Relaxed structures: HgZn2SeTe2

In HgZn2SeTe2, every Zn atom was replaced by Be or Mg. Each began in the structure of HgZn2SeTe2, and the atoms and the lattice relaxed within its symmetry.

HgBe2SeTe2 (C222), unstable to distortion according to a learned potential, relaxed in PBEsol:
{"group": "C222", "cell": {"a": 3.916, "b": 7.146, "c": 9.323}, "sites": [["Be", "4k", 0.25, 0.25, 0.1359], ["Hg", "2c", 0, 0.5, 0.5], ["Se", "2b", 0, 0.5, 0], ["Te", "4k", 0.25, 0.25, 0.7079]]}

HgBe2SeTe2 (C222), unstable to distortion according to a learned potential, relaxed in HSE06:
{"group": "C222", "cell": {"a": 3.946, "b": 7.199, "c": 9.367}, "sites": [["Be", "4k", 0.25, 0.25, 0.1374], ["Hg", "2c", 0, 0.5, 0.5], ["Se", "2b", 0, 0.5, 0], ["Te", "4k", 0.25, 0.25, 0.707]]}

HgMg2SeTe2 (C222), unstable to distortion according to a learned potential, relaxed in PBEsol:
{"group": "C222", "cell": {"a": 4.487, "b": 7.342, "c": 10.118}, "sites": [["Hg", "2c", 0, 0.5, 0.5], ["Mg", "4k", 0.25, 0.25, 0.1535], ["Se", "2b", 0, 0.5, 0], ["Te", "4k", 0.25, 0.25, 0.6795]]}

HgMg2SeTe2 (C222), unstable to distortion according to a learned potential, relaxed in HSE06:
{"group": "C222", "cell": {"a": 4.486, "b": 7.415, "c": 10.185}, "sites": [["Hg", "2c", 0, 0.5, 0.5], ["Mg", "4k", 0.25, 0.25, 0.1528], ["Se", "2b", 0, 0.5, 0], ["Te", "4k", 0.25, 0.25, 0.6798]]}
